Relaxed structures: FeGe

Films of FeGe with (10-10) faces were cut to different thicknesses. Each has the bulk's composition, and bare surfaces. The in-plane lattice was held at the bulk's, and all atoms relaxed.

The (10-10) surface of FeGe (P6/mmm), 7.1 Å film, spin-polarized, relaxed in PBEsol (GPAW):
10
Lattice="4.9139 0 0 0 3.9882 0 0 0 18.6581" pbc="T T F"
Ge 2.457 1.994 6.607
Fe 1.261 0 7.272
Fe 3.653 0 7.272
Ge 0 1.994 7.699
Fe 0 0 9.329
Ge 2.457 0 9.329
Ge 0 1.994 10.959
Fe 1.261 0 11.386
Fe 3.653 0 11.386
Ge 2.457 1.994 12.051

The (10-10) surface of FeGe (P6/mmm), 11.3 Å film, spin-polarized, relaxed in PBEsol (GPAW):
16
Lattice="4.9139 0 0 0 3.9882 0 0 0 22.9017" pbc="T T F"
Ge 2.457 1.994 6.608
Fe 1.261 0 7.26
Fe 3.653 0 7.26
Ge 0 1.994 7.701
Fe 0 0 9.326
Ge 2.457 0 9.34
Ge 0 1.994 10.694
Fe 1.228 0 11.451
Fe 3.685 0 11.451
Ge 2.457 1.994 12.208
Ge 0 0 13.561
Fe 2.457 0 13.576
Ge 2.457 1.994 15.201
Fe 1.196 0 15.641
Fe 3.718 0 15.641
Ge 0 1.994 16.294

The (10-10) surface of FeGe (P6/mmm), 15.6 Å film, spin-polarized, relaxed in PBEsol (GPAW):
22
Lattice="4.9139 0 0 0 3.9882 0 0 0 27.1453" pbc="T T F"
Ge 2.457 1.994 6.605
Fe 1.262 0 7.256
Fe 3.652 0 7.256
Ge 0 1.994 7.685
Fe 0 0 9.315
Ge 2.457 0 9.335
Ge 0 1.994 10.699
Fe 1.226 0 11.438
Fe 3.688 0 11.438
Ge 2.457 1.994 12.159
Ge 0 0 13.573
Fe 2.457 0 13.573
Ge 2.457 1.994 14.987
Fe 1.226 0 15.707
Fe 3.688 0 15.707
Ge 0 1.994 16.446
Fe 0 0 17.83
Ge 2.457 0 17.81
Ge 0 1.994 19.46
Fe 1.262 0 19.889
Fe 3.652 0 19.889
Ge 2.457 1.994 20.54
